Relaxed structures: LaBiS3

Films of LaBiS3 with (11-20) faces were cut to different thicknesses. Each has the bulk's composition, and bare surfaces. The in-plane lattice was held at the bulk's, and all atoms relaxed.

The (11-20) surface of LaBiS3 (P3m1), 4.6 Å film, relaxed in PBE (Quantum ESPRESSO):
10
Lattice="7.2929 0 0 0 7.9398 0 0 0 15.2917" pbc="T T F"
S 4.592 3.99 6.062
S 2.627 6.723 6.436
Bi 1.954 4.082 6.736
S 7.2 1.054 6.816
La 5.506 6.647 6.993
La 5.506 2.677 8.298
S 7.2 5.024 8.476
Bi 1.954 0.112 8.555
S 2.627 2.753 8.856
S 4.592 0.02 9.23

The (11-20) surface of LaBiS3 (P3m1), 6.9 Å film, relaxed in PBE (Quantum ESPRESSO):
15
Lattice="7.2929 0 0 0 7.9398 0 0 0 17.5833" pbc="T T F"
S 5.169 3.9 6.035
S 2.45 6.493 6.102
Bi 2.643 4.004 6.252
La 5.264 6.74 6.7
S 7.109 0.971 6.902
S 4.131 0.202 8.792
La 5.643 2.641 8.792
S 2.688 3.287 8.792
S 6.715 5.54 8.792
Bi 1.189 7.632 8.792
S 7.109 0.971 10.682
La 5.264 6.74 10.883
Bi 2.643 4.004 11.331
S 5.169 3.9 11.548
S 2.45 6.493 11.481

The (11-20) surface of LaBiS3 (P3m1), 9.2 Å film, relaxed in PBE (Quantum ESPRESSO):
20
Lattice="7.2929 0 0 0 7.9398 0 0 0 19.875" pbc="T T F"
Bi 2.7 3.966 5.906
S 5.266 4.009 5.892
S 2.544 6.566 6.325
S 6.982 0.85 6.718
La 5.348 6.615 7.111
S 2.546 2.772 8.093
La 5.458 2.635 8.505
Bi 1.443 7.844 8.464
S 7.141 5.629 9.107
S 4.33 0.136 9.202
S 4.33 4.106 10.673
S 7.141 1.659 10.768
Bi 1.443 3.874 11.411
La 5.458 6.605 11.37
S 2.546 6.742 11.782
La 5.348 2.645 12.764
S 6.982 4.819 13.157
S 2.544 2.596 13.55
S 5.266 0.039 13.983
Bi 2.7 7.936 13.969
